Relaxed structures: ZnSiN2

One point defect at a time was put into strained ZnSiN2: N vacancy (next to 1 Si); Zn vacancy; Si interstitial. The perfect cell has 36 atoms. Its lattice was held, and the atoms relaxed.

ZnSiN2 (P3m1), under -0.75% of biaxial strain in the (0001) plane (on the ordered crystal's own axes), relaxed in PBEsol (VASP):
{"group": "P3m1", "cell": {"a": 3.021, "c": 5.228}, "sites": [["N", "1a", 0, 0, 0.1628], ["N", "1c", "2/3", "1/3", 0.6055], ["Si", "1a", 0, 0, 0.4787], ["Zn", "1c", "2/3", "1/3", 0.0031]]}

A neutral N vacancy (next to 1 Si) in ZnSiN2 (P3m1), under -0.75% of biaxial strain in the (0001) plane (on the ordered crystal's own axes), 36-atom cell, spin-polarized, relaxed in PBEsol (VASP):
{"group": "R3m", "cell": {"a": 9.063, "c": 15.684}, "sites": [["N", "3a", 0, 0, 0.0551], ["N", "3a", 0, 0, 0.3864], ["N", "9b", 0.2208, 0.4416, 0.1984], ["N", "9b", 0.2213, 0.4426, 0.5365], ["N", "9b", 0.2219, 0.4439, 0.8683], ["N", "18c", 0.0105, 0.3411, 0.3864], ["Si", "3a", 0, 0, 0.161], ["Si", "3a", 0, 0, 0.4925], ["Si", "3a", 0, 0, 0.8255], ["Si", "18c", 0, 0.3328, 0.8259], ["Zn", "9b", 0.1886, 0.0943, 0.6714], ["Zn", "9b", 0.2211, 0.4422, 0.0023], ["Zn", "9b", 0.2222, 0.4444, 0.6679]]}

A neutral Zn vacancy in ZnSiN2 (P3m1), under -0.75% of biaxial strain in the (0001) plane (on the ordered crystal's own axes), 36-atom cell, spin-polarized, relaxed in PBEsol (VASP):
{"group": "R3m", "cell": {"a": 9.063, "c": 15.684}, "sites": [["N", "3a", 0, 0, 0.0936], ["N", "3a", 0, 0, 0.4223], ["N", "3a", 0, 0, 0.7522], ["N", "9b", 0.1072, 0.2145, 0.9443], ["N", "9b", 0.1073, 0.5537, 0.9412], ["N", "9b", 0.1109, 0.5554, 0.2756], ["N", "18c", 0.0015, 0.3345, 0.424], ["Si", "9b", 0.1086, 0.2173, 0.7161], ["Si", "9b", 0.1093, 0.5547, 0.0484], ["Si", "9b", 0.1101, 0.2203, 0.0496], ["Zn", "3a", 0, 0, 0.2247], ["Zn", "3a", 0, 0, 0.5562], ["Zn", "18c", 0.0002, 0.3245, 0.8903]]}

A neutral Si interstitial in ZnSiN2 (P3m1), under -0.75% of biaxial strain in the (0001) plane (on the ordered crystal's own axes), 36-atom cell, relaxed in PBEsol (VASP):
37
Lattice="0 5.2323 5.2281 4.5313 2.6162 -5.2281 -4.5313 2.6162 -5.2281" pbc="T T T"
Si 0 5.905 -7.805
Si 0 4.247 -6.261
Zn -2.986 3.523 -5.316
Zn 2.986 3.523 -5.316
Zn 0 8.841 -5.275
Zn -1.545 6.257 -5.184
Zn 1.545 6.257 -5.184
Zn 0 2.474 -4.795
N 0 5.102 -4.785
N 0 8.423 -3.375
N -2.853 3.515 -3.318
N 2.853 3.515 -3.318
N -1.7 6.157 -3.139
N 1.7 6.157 -3.139
N 0 3.268 -3.043
Si 0 5.22 -2.968
Si -1.483 7.83 -2.699
Si 1.483 7.83 -2.699
Si -3.175 5.246 -2.581
Si 3.175 5.246 -2.581
Si -1.548 2.604 -2.503
Si 1.548 2.604 -2.503
N 0 5.306 -1.176
N -1.317 8.227 -1.019
N 1.317 8.227 -1.019
N -3.065 5.309 -0.901
N 3.065 5.309 -0.901
N -1.592 2.684 -0.849
N 1.592 2.684 -0.849
Zn 0 3.581 -0.174
Zn -1.499 5.975 -0.193
Zn 1.499 5.975 -0.193
N 0 3.671 1.921
N -1.527 6.134 1.997
N 1.527 6.134 1.997
Si 0 5.299 2.625
N 0 5.34 4.291
